Relaxed structures from a DFT study of B on Te's site in Bi2Te3 (R-3m)

They can include metastable forms and reference structures, such as a clean host or a free molecule. Learned potentials proposed many of the starting structures, and made any amorphous part.

A periodic cell (BBi20Te29, charge -3), relaxed in r2SCAN+rVV10:
50
Lattice="-10.9873 3.8061 0 -2.1975 6.3435 -10.4599 -2.1975 -8.8809 -10.4599" pbc="T T T"
Bi -13.445 0.128 -19.23
Bi -8.83 -0.049 -18.803
Te -13.259 2.471 -17.283
Te -6.578 -1.356 -17.21
Te -11.116 -1.256 -17.211
Te -8.819 2.493 -17.1
Te -4.374 -2.514 -14.3
Te -10.984 1.283 -14.28
Te -6.553 1.33 -14.283
Te -13.164 5.151 -14.267
Te -13.178 -2.552 -14.161
Te -8.874 -2.539 -14.2
Bi -6.618 -3.802 -12.574
Bi -4.322 0.045 -12.601
Bi -11.055 3.842 -12.611
Bi -13.21 0.004 -12.525
Bi -8.762 -0.037 -12.52
Bi -6.595 3.812 -12.492
Bi -11.19 -3.906 -12.222
Bi -13.149 8.132 -12
Te -8.757 -5.075 -10.476
Te -4.427 -5.025 -10.453
Te -6.583 -1.258 -10.485
Te -2.199 -1.269 -10.465
Te -4.394 2.51 -10.481
Te -10.955 6.293 -10.475
Te -6.625 6.345 -10.454
Te -10.988 -1.242 -10.449
Te -8.8 2.528 -10.447
Bi -2.235 -6.871 -8.933
Bi -4.201 5.169 -8.699
Bi -8.79 -2.544 -8.439
Bi -6.624 1.302 -8.415
Bi -2.174 1.261 -8.409
Bi -8.764 5.071 -8.358
Bi -4.33 -2.575 -8.319
Bi -11.062 1.225 -8.331
Te -2.203 3.819 -6.772
Te -2.218 -3.882 -6.666
Te -4.401 -0.015 -6.652
Te -6.505 3.808 -6.734
Te -8.833 -0.061 -6.648
Te -11.009 3.786 -6.633
Te -6.565 -1.224 -3.829
Te -4.267 2.526 -3.719
Te -8.805 2.623 -3.718
Te -2.124 -1.2 -3.646
Bi -6.553 1.32 -2.128
Bi -1.937 1.141 -1.699
B -10.982 3.808 -0.011

A periodic cell (BBi20Te29, charge -1), relaxed in r2SCAN+rVV10:
50
Lattice="-10.9873 3.8061 0 -2.1975 6.3435 -10.4599 -2.1975 -8.8809 -10.4599" pbc="T T T"
Bi -13.217 -0.136 -18.623
Bi -8.709 -0.045 -18.561
Te -10.957 -1.373 -16.998
Te -13.212 2.388 -16.978
Te -8.835 2.52 -16.973
Te -6.62 -1.413 -16.942
Te -8.81 -2.55 -14.17
Te -4.402 -2.563 -14.185
Te -13.023 -2.506 -14.187
Te -6.606 1.226 -14.218
Te -13.162 5.001 -14.216
Te -8.823 5.091 -14.202
Te -10.988 1.236 -14.137
Bi -6.58 3.701 -12.564
Bi -13.171 7.504 -12.572
Bi -6.659 -3.79 -12.451
Bi -8.826 -0.138 -12.44
Bi -13.223 -0.008 -12.419
Bi -4.423 0.037 -12.364
Bi -10.986 3.782 -12.419
Bi -11.223 -3.934 -12.126
B -4.462 -7.587 -10.855
Te -4.43 2.549 -10.465
Te -11.025 6.381 -10.489
Te -6.384 6.479 -10.537
Te -4.43 -5.367 -10.413
Te -6.577 -1.4 -10.387
Te -11.004 -1.3 -10.356
Te -2.242 -1.325 -10.396
Te -8.76 2.558 -10.435
Te -8.82 -5.14 -10.349
Bi -2.543 6.303 -10.241
Bi -6.597 1.335 -8.381
Bi -2.197 1.39 -8.384
Bi -8.834 -2.606 -8.349
Bi -10.977 1.246 -8.329
Bi -8.645 5.013 -8.333
Bi -2.272 -6.593 -8.203
Bi -4.368 -2.514 -8.2
Te -10.932 3.827 -6.749
Te -6.517 3.762 -6.747
Te -8.801 -0.066 -6.632
Te -4.428 -0.021 -6.622
Te -2.27 3.716 -6.603
Te -2.151 -3.753 -6.404
Te -2.175 -1.555 -4.21
Te -4.518 2.644 -3.965
Te -8.824 2.587 -3.688
Bi -2.226 1.144 -2.794
Bi -6.564 1.308 -2.011

A periodic cell (BBi20Te29, charge +1), relaxed in r2SCAN+rVV10:
50
Lattice="-10.9873 3.8061 0 -2.1975 6.3435 -10.4599 -2.1975 -8.8809 -10.4599" pbc="T T T"
Bi -8.802 0.112 -18.755
Bi -13.13 -0.035 -18.727
Te -11.003 -1.304 -17.101
Te -6.658 -1.311 -17.046
Te -13.127 2.447 -16.95
Te -8.777 2.516 -16.99
Te -12.992 -2.442 -14.332
Te -8.785 5.095 -14.268
Te -4.339 -2.546 -14.19
Te -6.608 1.185 -14.177
Te -13.144 5.023 -14.223
Te -8.733 -2.534 -14.11
Te -10.92 1.242 -14.115
Bi -10.951 -3.8 -12.568
Bi -6.572 3.752 -12.582
Bi -13.198 7.495 -12.61
Bi -6.554 -3.891 -12.448
Bi -13.128 -0.014 -12.448
Bi -4.389 -0.045 -12.385
Bi -10.93 3.821 -12.424
Bi -8.765 -0.028 -12.33
B -4.258 -7.846 -10.679
Te -6.494 6.497 -10.565
Te -4.383 2.574 -10.495
Te -10.996 6.392 -10.492
Te -4.296 -5.531 -10.393
Te -8.785 -5.1 -10.448
Te -10.996 -1.372 -10.36
Te -6.526 -1.373 -10.363
Te -2.189 -1.32 -10.397
Te -8.745 2.549 -10.426
Bi -4.19 5.546 -8.783
Bi -2.162 1.356 -8.451
Bi -10.933 1.23 -8.379
Bi -6.531 1.351 -8.366
Bi -8.743 5.036 -8.4
Bi -8.768 -2.544 -8.315
Bi -4.342 -2.505 -8.252
Bi -2.167 -6.405 -8.189
Te -10.968 3.786 -6.721
Te -6.593 3.813 -6.747
Te -2.245 3.843 -6.716
Te -8.753 -0.036 -6.636
Te -4.352 -0.017 -6.604
Te -2.129 -3.905 -6.539
Te -2.15 -1.56 -4.045
Te -4.62 2.765 -3.998
Te -8.825 2.577 -3.88
Bi -2.159 1.125 -2.654
Bi -6.623 1.383 -2.201

A periodic cell (BBi20Te29, charge +1, atomic moments summing to 1.2 μB), relaxed in r2SCAN+rVV10:
50
Lattice="-10.9873 3.8061 0 -2.1975 6.3435 -10.4599 -2.1975 -8.8809 -10.4599" pbc="T T T"
Bi -13.298 -0.05 -18.672
Bi -8.835 0.062 -18.737
Te -6.614 -1.508 -17.252
Te -11.02 -1.313 -17.081
Te -13.179 2.45 -16.952
Te -8.784 2.482 -16.984
Te -12.986 -2.433 -14.343
Te -4.384 -2.533 -14.173
Te -6.593 1.137 -14.206
Te -13.144 5.017 -14.211
Te -8.792 5.06 -14.238
Te -8.757 -2.553 -14.127
Te -10.934 1.253 -14.124
Bi -10.944 -3.84 -12.563
Bi -6.573 3.699 -12.577
Bi -13.156 7.493 -12.581
Bi -13.158 0.022 -12.456
Bi -6.575 -3.823 -12.378
Bi -10.944 3.804 -12.401
Bi -8.769 -0.03 -12.335
Bi -4.38 0.001 -12.343
B -4.525 -7.62 -10.768
Te -6.556 6.494 -10.622
Te -4.381 2.573 -10.463
Te -10.991 6.376 -10.46
Te -4.392 -5.379 -10.409
Te -8.842 -5.128 -10.426
Te -10.989 -1.367 -10.373
Te -6.55 -1.379 -10.367
Te -2.198 -1.342 -10.39
Te -8.743 2.536 -10.421
Bi -3.55 5.945 -9.284
Bi -10.936 1.203 -8.364
Bi -2.169 1.362 -8.357
Bi -8.78 -2.576 -8.331
Bi -6.534 1.375 -8.332
Bi -8.721 5.029 -8.307
Bi -2.122 -6.433 -8.245
Bi -4.336 -2.507 -8.211
Te -10.966 3.753 -6.708
Te -6.542 3.808 -6.72
Te -8.756 -0.076 -6.638
Te -4.378 -0.022 -6.581
Te -2.146 -3.842 -6.506
Te -2.244 3.715 -6.537
Te -2.157 -1.562 -4.051
Te -4.511 2.672 -3.95
Te -8.823 2.559 -3.872
Bi -2.156 1.166 -2.731
Bi -6.615 1.316 -2.12

A periodic cell (BBi20Te29, charge +3), relaxed in r2SCAN+rVV10:
50
Lattice="-10.9873 3.8061 0 -2.1975 6.3435 -10.4599 -2.1975 -8.8809 -10.4599" pbc="T T T"
Bi -13.126 -0.067 -18.742
Bi -8.821 0.129 -18.688
Te -13.362 2.475 -17.201
Te -10.998 -1.314 -17.092
Te -6.628 -1.247 -17.039
Te -8.884 2.586 -16.964
Te -13.018 -2.414 -14.296
Te -13.12 4.98 -14.285
Te -8.771 -2.54 -14.212
Te -4.378 -2.47 -14.244
Te -6.64 1.205 -14.186
Te -10.975 1.284 -14.205
Te -8.77 5.105 -14.227
Bi -13.155 7.451 -12.712
Bi -6.563 3.713 -12.646
Bi -10.868 -3.794 -12.532
Bi -6.567 -3.801 -12.528
Bi -13.166 0.069 -12.488
Bi -8.85 -0.023 -12.392
Bi -4.402 -0.026 -12.39
Bi -10.954 3.792 -12.444
B -4.33 -7.251 -10.677
Te -8.719 2.552 -10.476
Te -4.327 2.584 -10.459
Te -10.99 6.364 -10.501
Te -8.785 -5.091 -10.433
Te -4.511 -5.043 -10.393
Te -11.084 -1.343 -10.415
Te -6.568 -1.341 -10.416
Te -2.218 -1.283 -10.397
Te -6.146 6.582 -10.393
Bi -2.478 -6.726 -8.756
Bi -6.552 1.205 -8.482
Bi -8.881 -2.559 -8.365
Bi -10.942 1.262 -8.369
Bi -2.161 1.292 -8.443
Bi -8.73 5.077 -8.417
Bi -4.392 -2.469 -8.156
Bi -4.357 5.049 -8.192
Te -8.761 -0.025 -6.671
Te -6.556 3.733 -6.702
Te -10.858 3.817 -6.728
Te -4.401 0.03 -6.606
Te -2.139 3.696 -6.526
Te -2.151 -3.733 -6.386
Te -2.124 -1.726 -4.363
Te -8.641 2.514 -3.774
Te -4.205 2.498 -3.758
Bi -1.918 1.028 -2.517
Bi -6.486 1.26 -1.99

A periodic cell (BBi20Te29, charge -2, atomic moments summing to 0.6 μB), relaxed in r2SCAN+rVV10:
50
Lattice="-10.9873 3.8061 0 -2.1975 6.3435 -10.4599 -2.1975 -8.8809 -10.4599" pbc="T T T"
Bi -13.466 0.154 -19.229
Bi -8.85 -0.042 -18.813
Te -13.241 2.454 -17.25
Te -6.595 -1.352 -17.196
Te -11.146 -1.246 -17.238
Te -8.815 2.497 -17.109
Te -4.373 -2.522 -14.286
Te -10.987 1.277 -14.285
Te -6.56 1.321 -14.288
Te -13.156 5.157 -14.261
Te -13.172 -2.552 -14.157
Te -8.872 -2.543 -14.195
Bi -6.633 -3.785 -12.562
Bi -4.332 0.043 -12.598
Bi -11.041 3.844 -12.599
Bi -13.205 0.007 -12.518
Bi -8.775 -0.038 -12.536
Bi -6.608 3.81 -12.501
Bi -11.209 -3.913 -12.196
Bi -13.174 8.122 -12.08
Te -8.757 -5.07 -10.468
Te -6.585 -1.248 -10.477
Te -13.183 2.541 -10.471
Te -8.793 2.526 -10.45
Te -4.393 2.523 -10.492
Te -10.972 6.313 -10.49
Te -6.631 6.339 -10.461
Te -4.414 -5.042 -10.443
Te -10.985 -1.244 -10.445
Bi -2.223 -6.742 -8.765
Bi -4.212 5.177 -8.696
Bi -4.356 -2.561 -8.363
Bi -8.772 -2.528 -8.437
Bi -11.029 1.233 -8.375
Bi -6.605 1.313 -8.408
Bi -2.176 1.267 -8.417
Bi -8.771 5.071 -8.372
Te -2.21 3.825 -6.775
Te -2.222 -3.943 -6.733
Te -4.39 -0.016 -6.651
Te -6.503 3.823 -6.735
Te -8.821 -0.044 -6.649
Te -11.021 3.776 -6.647
Te -6.567 -1.218 -3.834
Te -2.138 -1.185 -3.67
Te -4.241 2.52 -3.685
Te -8.788 2.638 -3.731
Bi -6.556 1.315 -2.121
Bi -1.945 1.148 -1.708
B -10.974 3.808 -0.026

A periodic cell (BBi20Te29, atomic moments summing to 0.6 μB), relaxed in r2SCAN+rVV10:
50
Lattice="-10.9873 3.8061 0 -2.1975 6.3435 -10.4599 -2.1975 -8.8809 -10.4599" pbc="T T T"
Bi -8.774 -0.004 -18.709
Bi -13.234 -0.078 -18.619
Te -6.574 -1.695 -17.362
Te -10.968 -1.354 -17.023
Te -8.781 2.462 -16.971
Te -13.174 2.438 -16.946
Te -13.009 -2.444 -14.257
Te -4.393 -2.544 -14.156
Te -6.608 1.117 -14.216
Te -13.156 5.033 -14.203
Te -8.817 5.073 -14.232
Te -8.787 -2.581 -14.087
Te -10.95 1.247 -14.112
Bi -6.578 3.692 -12.602
Bi -13.177 7.579 -12.596
Bi -11.012 -3.882 -12.473
Bi -6.572 -3.825 -12.353
Bi -13.171 0.025 -12.424
Bi -10.972 3.82 -12.401
Bi -8.781 -0.055 -12.34
Bi -4.385 0.029 -12.337
B -4.568 -7.599 -10.831
Te -6.554 6.491 -10.638
Te -4.422 2.599 -10.479
Te -11.037 6.411 -10.49
Te -4.418 -5.373 -10.405
Te -8.828 -5.138 -10.381
Te -10.974 -1.353 -10.356
Te -2.22 -1.323 -10.375
Te -8.763 2.547 -10.428
Te -6.552 -1.369 -10.349
Bi -3.185 6.145 -9.553
Bi -6.565 1.378 -8.354
Bi -2.199 1.396 -8.394
Bi -2.11 -6.494 -8.275
Bi -8.772 -2.592 -8.326
Bi -10.958 1.232 -8.326
Bi -8.707 5.037 -8.314
Bi -4.339 -2.505 -8.173
Te -10.988 3.811 -6.745
Te -6.576 3.798 -6.713
Te -8.776 -0.072 -6.626
Te -4.416 -0.003 -6.598
Te -2.246 3.709 -6.556
Te -2.15 -3.771 -6.368
Te -2.184 -1.623 -4.213
Te -8.832 2.576 -3.857
Te -4.472 2.661 -3.899
Bi -2.149 1.096 -2.748
Bi -6.593 1.321 -2.086

A periodic cell (BBi20Te29, charge +2, atomic moments summing to 0.6 μB), relaxed in r2SCAN+rVV10:
50
Lattice="-10.9873 3.8061 0 -2.1975 6.3435 -10.4599 -2.1975 -8.8809 -10.4599" pbc="T T T"
Bi -13.165 -0.048 -18.761
Bi -8.825 0.116 -18.731
Te -13.324 2.471 -17.164
Te -11.026 -1.296 -17.136
Te -6.66 -1.262 -17.02
Te -8.857 2.565 -16.98
Te -13.025 -2.399 -14.322
Te -13.128 4.992 -14.27
Te -8.795 -2.503 -14.21
Te -4.377 -2.477 -14.229
Te -6.611 1.222 -14.189
Te -10.957 1.291 -14.193
Te -8.748 5.113 -14.23
Bi -13.174 7.486 -12.699
Bi -10.909 -3.769 -12.555
Bi -6.529 3.745 -12.638
Bi -6.587 -3.815 -12.527
Bi -13.157 0.053 -12.488
Bi -8.821 -0.012 -12.388
Bi -4.396 -0.027 -12.388
Bi -10.938 3.804 -12.444
B -4.225 -7.317 -10.655
Te -8.706 2.554 -10.465
Te -10.977 6.352 -10.478
Te -8.803 -5.085 -10.443
Te -4.48 -5.083 -10.43
Te -11.068 -1.357 -10.418
Te -6.568 -1.333 -10.403
Te -2.203 -1.286 -10.396
Te -4.333 2.573 -10.445
Te -6.135 6.581 -10.417
Bi -2.44 -6.669 -8.638
Bi -6.54 1.199 -8.468
Bi -8.756 5.062 -8.453
Bi -8.853 -2.556 -8.355
Bi -10.973 1.216 -8.362
Bi -2.161 1.273 -8.426
Bi -4.344 -2.532 -8.174
Bi -4.375 5.064 -8.196
Te -8.765 -0.037 -6.66
Te -6.575 3.744 -6.706
Te -10.872 3.792 -6.723
Te -4.377 -0.013 -6.598
Te -2.141 -3.841 -6.495
Te -2.164 3.703 -6.525
Te -2.086 -1.68 -4.252
Te -8.669 2.521 -3.773
Te -4.337 2.589 -3.816
Bi -1.989 1.077 -2.541
Bi -6.504 1.286 -2.002

A periodic cell (BBi20Te29, charge -3), relaxed in r2SCAN+rVV10:
50
Lattice="-10.9873 3.8061 0 -2.1975 6.3435 -10.4599 -2.1975 -8.8809 -10.4599" pbc="T T T"
Bi -8.787 -0.016 -18.843
Bi -13.212 0.074 -18.63
Te -6.607 -1.366 -17.211
Te -10.97 -1.352 -17.079
Te -13.137 2.647 -17.132
Te -4.354 -3.958 -15.872
Te -6.623 1.263 -14.373
Te -13.157 -2.543 -14.263
Te -8.729 -2.521 -14.313
Te -11.05 1.3 -14.313
Te -13.192 5.038 -14.318
B -4.442 -2.808 -13.898
Bi -4.468 -0.493 -12.982
Bi -6.413 -3.773 -12.672
Bi -8.848 -0.016 -12.601
Bi -13.454 0.151 -12.638
Bi -6.575 3.783 -12.553
Bi -10.975 -3.831 -12.519
Bi -11.035 3.813 -12.527
Bi -13.171 7.567 -12.529
Te -10.986 -1.273 -10.486
Te -2.243 -1.261 -10.531
Te -6.578 -1.229 -10.53
Te -8.794 2.532 -10.5
Te -4.407 2.54 -10.493
Te -10.992 6.297 -10.471
Te -6.541 6.285 -10.479
Te -13.153 10.078 -10.459
Te -4.403 -5.124 -10.446
Te -8.891 -5.146 -10.334
Bi -2.235 -6.378 -8.452
Bi -8.799 -2.463 -8.527
Bi -4.426 -2.523 -8.463
Bi -6.6 1.239 -8.453
Bi -11.073 1.291 -8.521
Bi -2.283 1.584 -8.375
Bi -8.766 5.052 -8.436
Bi -4.041 4.662 -8.213
Te -11.061 3.823 -6.762
Te -6.618 -3.809 -6.692
Te -2.246 -3.837 -6.724
Te -8.818 -0.017 -6.717
Te -4.375 0.011 -6.736
Te -6.553 3.714 -6.676
Te -2.153 -1.258 -3.818
Te -6.555 -1.222 -3.795
Te -8.755 2.547 -3.796
Te -4.329 2.535 -3.808
Bi -2.146 1.253 -2.051
Bi -6.512 1.252 -1.988

A periodic cell (BBi20Te29, charge -1), relaxed in r2SCAN+rVV10:
50
Lattice="-10.9873 3.8061 0 -2.1975 6.3435 -10.4599 -2.1975 -8.8809 -10.4599" pbc="T T T"
Te -15.367 1.261 -20.899
Bi -8.831 0.018 -18.906
Bi -13.189 0.158 -18.66
Te -10.983 -1.302 -17.095
Te -6.655 -1.163 -17.107
Te -13.139 2.692 -17.133
Te -4.411 -4.018 -16.076
Te -13.193 -2.565 -14.328
Te -8.779 -2.497 -14.314
Te -11.051 1.32 -14.319
Te -6.589 1.271 -14.323
Te -13.171 5.052 -14.295
Te -8.707 5.097 -14.237
B -4.494 -2.825 -14.084
Bi -4.45 -0.49 -13.02
Bi -13.511 0.06 -12.867
Bi -6.435 -3.759 -12.749
Bi -8.848 -0.014 -12.578
Bi -10.998 -3.811 -12.499
Bi -6.519 3.731 -12.481
Bi -10.969 3.828 -12.529
Bi -13.193 7.538 -12.474
Te -4.408 -5.07 -10.473
Te -11.002 -1.236 -10.484
Te -6.56 -1.219 -10.518
Te -13.169 2.438 -10.489
Te -8.772 2.535 -10.465
Te -10.978 6.285 -10.461
Te -8.921 -5.128 -10.36
Te -4.357 2.551 -10.423
Te -6.479 6.26 -10.37
Bi -2.224 1.002 -8.714
Bi -2.197 -6.299 -8.491
Bi -8.78 -2.437 -8.529
Bi -6.536 1.277 -8.453
Bi -4.471 -2.589 -8.419
Bi -10.945 1.212 -8.402
Bi -8.779 5.05 -8.388
Bi -4.271 5.144 -8.078
Te -6.657 -3.826 -6.69
Te -2.226 -3.844 -6.682
Te -8.747 -0.024 -6.67
Te -4.37 -0.048 -6.717
Te -11.029 3.747 -6.712
Te -6.594 3.769 -6.611
Te -2.144 -1.262 -3.779
Te -4.355 2.507 -3.791
Te -8.746 2.535 -3.741
Bi -6.54 1.244 -2.023
Bi -2.172 1.225 -2.012

A periodic cell (BBi20Te29, charge +1), relaxed in r2SCAN+rVV10:
50
Lattice="-10.9873 3.8061 0 -2.1975 6.3435 -10.4599 -2.1975 -8.8809 -10.4599" pbc="T T T"
Bi -13.184 -0.151 -18.872
Bi -8.898 -0.101 -18.778
Te -13.336 2.612 -17.166
Te -6.648 -1.357 -17.132
Te -8.943 2.469 -17.106
Te -11.091 -1.377 -17.017
B -13.345 2.902 -14.903
Te -6.556 1.17 -14.305
Te -11.592 1.538 -14.274
Te -13.021 5.092 -14.292
Te -13.249 -2.505 -14.216
Te -8.705 -2.516 -14.226
Te -8.791 5.032 -14.192
Bi -4.181 -0.588 -13.187
Bi -6.408 -3.832 -12.56
Bi -10.958 -3.782 -12.547
Bi -6.552 3.704 -12.496
Bi -8.632 -0.118 -12.404
Bi -13.544 -0.049 -12.41
Bi -10.961 3.833 -12.35
Bi -13.211 7.806 -12.301
Te -8.8 -5.097 -10.51
Te -6.595 -1.277 -10.527
Te -11.113 -1.246 -10.522
Te -6.653 6.262 -10.455
Te -2.223 6.335 -10.465
Te -4.561 -5.149 -10.37
Te -2.344 -1.266 -10.448
Te -8.819 2.508 -10.431
Te -4.38 2.463 -10.436
Te -11.004 6.343 -10.349
Bi -8.749 -2.472 -8.535
Bi -11.053 1.26 -8.468
Bi -4.427 4.922 -8.474
Bi -2.362 -6.272 -8.331
Bi -4.43 -2.595 -8.265
Bi -2.248 1.23 -8.343
Bi -6.584 1.3 -8.336
Bi -8.816 5.004 -8.324
Te -8.843 -0.028 -6.737
Te -2.256 -3.843 -6.573
Te -4.474 -0.075 -6.589
Te -11.055 3.702 -6.614
Te -6.627 3.744 -6.582
Te -2.264 3.775 -6.603
Te -2.181 -1.268 -3.75
Te -8.812 2.554 -3.773
Te -4.392 2.559 -3.814
Bi -2.271 1.254 -2.054
Bi -6.585 1.27 -2.049

A periodic cell (BBi20Te29, charge +3), relaxed in r2SCAN+rVV10:
50
Lattice="-10.9873 3.8061 0 -2.1975 6.3435 -10.4599 -2.1975 -8.8809 -10.4599" pbc="T T T"
Bi -12.98 0.161 -18.972
Bi -8.732 0.014 -18.721
Te -13.204 2.599 -17.171
Te -11.021 -1.237 -17.115
Te -6.556 -1.196 -17.034
Te -8.805 2.566 -17.031
B -4.655 -5.12 -14.83
Te -8.688 -2.478 -14.349
Te -13.612 -2.213 -14.257
Te -11.007 1.31 -14.259
Te -13.197 5.142 -14.266
Te -6.515 1.399 -14.223
Bi -6.05 -3.819 -13.139
Bi -8.709 0.011 -12.6
Bi -13.169 7.672 -12.576
Bi -11.014 3.803 -12.55
Bi -6.659 3.883 -12.502
Bi -10.756 -3.857 -12.407
Bi -13.092 0.053 -12.302
Bi -4.392 0.296 -12.29
Te -13.175 -5.033 -10.484
Te -8.729 -4.983 -10.526
Te -4.456 -5.003 -10.479
Te -6.595 -1.227 -10.482
Te -11.031 -1.142 -10.546
Te -8.811 2.578 -10.454
Te -4.388 2.61 -10.463
Te -11.043 6.355 -10.466
Te -6.655 6.386 -10.383
Te -2.199 -1.123 -10.333
Bi -2.188 -6.263 -8.479
Bi -6.642 1.218 -8.481
Bi -4.421 -2.536 -8.412
Bi -8.835 5.038 -8.361
Bi -2.263 1.243 -8.258
Bi -11.007 1.35 -8.331
Bi -4.515 5.224 -8.283
Bi -8.715 -2.442 -8.238
Te -2.243 -3.797 -6.663
Te -6.624 3.796 -6.652
Te -4.47 -0.022 -6.63
Te -8.814 0.054 -6.583
Te -2.244 4.034 -6.637
Te -11.035 3.822 -6.548
Te -4.31 2.447 -3.871
Te -6.623 -1.188 -3.788
Te -2.205 -1.178 -3.779
Te -8.72 2.616 -3.757
Bi -6.768 1.163 -1.874
Bi -2.22 1.168 -1.859

A periodic cell (BBi20Te29, charge -2, atomic moments summing to 0.5 μB), relaxed in r2SCAN+rVV10:
50
Lattice="-10.9873 3.8061 0 -2.1975 6.3435 -10.4599 -2.1975 -8.8809 -10.4599" pbc="T T T"
Bi -13.153 0.016 -18.909
Bi -8.77 -0.008 -18.88
Te -11.015 -1.301 -17.118
Te -6.588 -1.324 -17.134
Te -13.245 2.471 -17.111
Te -13.193 -2.483 -14.311
Te -8.727 -2.445 -14.308
Te -11.018 1.338 -14.279
Te -6.592 1.256 -14.279
Te -13.165 5.054 -14.275
Te -8.745 5.109 -14.234
B -4.395 -2.53 -13.591
Bi -6.319 -3.629 -12.721
Bi -4.416 -0.323 -12.71
Bi -13.462 0.175 -12.724
Bi -10.957 -3.746 -12.546
Bi -8.838 0.016 -12.533
Bi -10.987 3.822 -12.51
Bi -6.571 3.759 -12.508
Bi -13.19 7.57 -12.511
Te -8.81 -5.101 -10.457
Te -10.971 6.337 -10.464
Te -6.591 6.334 -10.47
Te -4.405 -5.093 -10.437
Te -10.986 -1.272 -10.428
Te -6.634 -1.242 -10.397
Te -2.188 -1.241 -10.394
Te -8.781 2.531 -10.441
Te -4.37 2.523 -10.427
Bi -2.207 -6.376 -8.429
Bi -4.425 -2.557 -8.397
Bi -8.845 -2.52 -8.445
Bi -11.012 1.231 -8.421
Bi -6.584 1.241 -8.411
Bi -2.195 1.273 -8.405
Bi -4.372 5.002 -8.431
Bi -8.779 5.063 -8.381
Te -2.225 -3.871 -6.657
Te -6.626 -3.849 -6.664
Te -8.796 -0.049 -6.653
Te -11.004 3.75 -6.655
Te -4.402 -0.047 -6.646
Te -6.601 3.785 -6.635
Te -2.204 3.843 -6.617
Te -2.172 -1.253 -3.791
Te -8.768 2.597 -3.79
Te -4.319 2.617 -3.847
Bi -2.18 1.3 -2.079
Bi -6.537 1.349 -2.041
Te -10.975 3.802 -0.037

A periodic cell (BBi20Te29, atomic moments summing to 0.6 μB), relaxed in r2SCAN+rVV10:
50
Lattice="-10.9873 3.8061 0 -2.1975 6.3435 -10.4599 -2.1975 -8.8809 -10.4599" pbc="T T T"
Bi -8.81 0.038 -18.875
Bi -13.063 0.116 -18.892
Te -13.116 2.601 -17.238
Te -10.986 -1.311 -17.123
Te -6.66 -1.168 -17.138
Te -4.346 -3.727 -16.025
Te -13.223 -2.521 -14.342
Te -8.784 -2.496 -14.321
Te -11.054 1.312 -14.322
Te -6.598 1.275 -14.313
Te -13.181 5.022 -14.287
Te -8.715 5.056 -14.247
B -4.459 -2.794 -13.988
Bi -4.477 -0.465 -12.956
Bi -13.473 0.062 -12.801
Bi -6.448 -3.72 -12.734
Bi -8.854 -0.003 -12.575
Bi -11.018 -3.791 -12.526
Bi -6.535 3.728 -12.455
Bi -10.975 3.795 -12.536
Bi -13.207 7.526 -12.475
Te -4.425 -5.07 -10.471
Te -10.994 -1.251 -10.487
Te -6.52 -1.216 -10.546
Te -13.175 2.448 -10.456
Te -8.774 2.508 -10.452
Te -10.969 6.262 -10.455
Te -13.175 10.125 -10.462
Te -8.88 -5.098 -10.432
Te -4.367 2.54 -10.398
Te -6.466 6.246 -10.332
Bi -2.233 0.997 -8.669
Bi -2.208 -6.308 -8.516
Bi -8.759 -2.423 -8.535
Bi -4.449 -2.604 -8.382
Bi -10.95 1.209 -8.378
Bi -6.545 1.299 -8.397
Bi -8.796 5.033 -8.375
Bi -4.353 5.143 -8.191
Te -2.217 -3.874 -6.666
Te -6.656 -3.822 -6.666
Te -4.37 -0.056 -6.687
Te -8.753 -0.048 -6.655
Te -11.033 3.725 -6.683
Te -6.596 3.766 -6.591
Te -2.153 -1.283 -3.768
Te -8.767 2.522 -3.757
Te -4.377 2.509 -3.772
Bi -6.59 1.217 -2.083
Bi -2.182 1.232 -2.031

A periodic cell (BBi20Te29, charge +2, atomic moments summing to 0.6 μB), relaxed in r2SCAN+rVV10:
50
Lattice="-10.9873 3.8061 0 -2.1975 6.3435 -10.4599 -2.1975 -8.8809 -10.4599" pbc="T T T"
Bi -12.981 0.171 -18.98
Bi -8.707 0.023 -18.717
Te -13.191 2.589 -17.165
Te -11.017 -1.227 -17.119
Te -6.546 -1.229 -17.078
Te -8.801 2.564 -17.035
B -4.707 -5.085 -14.854
Te -8.661 -2.461 -14.335
Te -13.658 -2.137 -14.262
Te -13.194 5.127 -14.259
Te -10.992 1.311 -14.247
Te -6.505 1.358 -14.215
Te -8.806 5.128 -14.238
Bi -6.004 -3.761 -13.173
Bi -8.709 0.013 -12.561
Bi -11.012 3.799 -12.54
Bi -6.626 3.841 -12.48
Bi -13.192 7.652 -12.548
Bi -10.761 -3.832 -12.397
Bi -4.37 0.083 -12.401
Bi -13.149 0.154 -12.332
Te -13.173 -5.014 -10.491
Te -8.739 -4.985 -10.539
Te -4.436 -4.989 -10.467
Te -10.999 -1.14 -10.491
Te -4.374 2.55 -10.466
Te -11.04 6.349 -10.457
Te -6.583 -1.216 -10.44
Te -8.808 2.582 -10.444
Te -6.665 6.39 -10.4
Te -2.195 -1.113 -10.305
Bi -2.182 -6.259 -8.471
Bi -6.619 1.228 -8.478
Bi -4.423 -2.538 -8.395
Bi -4.536 5.144 -8.354
Bi -8.754 -2.414 -8.273
Bi -11.003 1.337 -8.316
Bi -2.264 1.259 -8.276
Bi -8.836 5.044 -8.349
Te -2.23 -3.794 -6.637
Te -4.462 -0.008 -6.623
Te -8.8 0.057 -6.581
Te -6.638 3.813 -6.629
Te -2.264 4.059 -6.65
Te -11.035 3.836 -6.545
Te -2.198 -1.177 -3.767
Te -4.352 2.453 -3.848
Te -8.745 2.621 -3.746
Bi -6.772 1.152 -1.901
Bi -2.239 1.193 -1.875
